Crystal record: Mn3Au3O8 (R32)

This crystal was modelled from Co3Au3O8 (R32; itself made from Pt3O4 by substitution) by replacing Co by Mn.

How was it computed?
GPAW relaxed the cell in PBE, with GPAW's PBE PAW data sets, plane waves to 800 eV, Gaussian smearing of 0.1 eV. A copy was also relaxed with the machine-learned potential PET-OMat-S.

Computing times, on virtual CPUs of a shared server
Method | k-points | One run
PBE (GPAW) | 6×6×6 | 5.2 min on 8 CPUs
PET-OMat-S | n/a | under 1 s on 1 CPU
One run is the wall time to compute the 14-atom cell from scratch, at fixed geometry with those k-points, plus any analysis of its bands, orbitals and charges, which differs between methods.

The density of states is a broadened average over interpolated bands, and can be 20% or more from the value at the Fermi level itself. PBE often misses the gap of magnetic compounds like this one. The formation energy's elemental references include antiferromagnetic fcc Mn. The spins were started parallel, and another order may lie lower.

What does the calculation predict?
Method | Formation energy (eV/atom) | Spin moment per atom (μB) | Volume per atom (Å³) | Density of states within 0.4 eV of E_F (states/eV per atom)
PBE | −0.659 | 0.78 | 13.03 | 0.30
PET-OMat-S | n/a | n/a | 13.34 | n/a

It has no band gap in PBE, and the states at the Fermi level are mainly Mn d, Au d and O p. In VASP, PBE gives a formation energy of −0.759 eV/atom and a volume per atom of 12.76 Å³.

What is known of its stability?
At 0 K, PET-OMat-S finds it unstable against strain.

Where are the atoms?
Trigonal, R32 (No. 155, hexagonal axes), with a = 7.996 Å, c = 9.881 Å
O 9d (0, 0.5239, 0), 3a (0, 0, 0), 9e (0, 0.5140, 1/2), 3b (0, 0, 1/2)
Mn 9e (0, 0.7523, 1/2)
Au 9d (0, 0.2584, 0)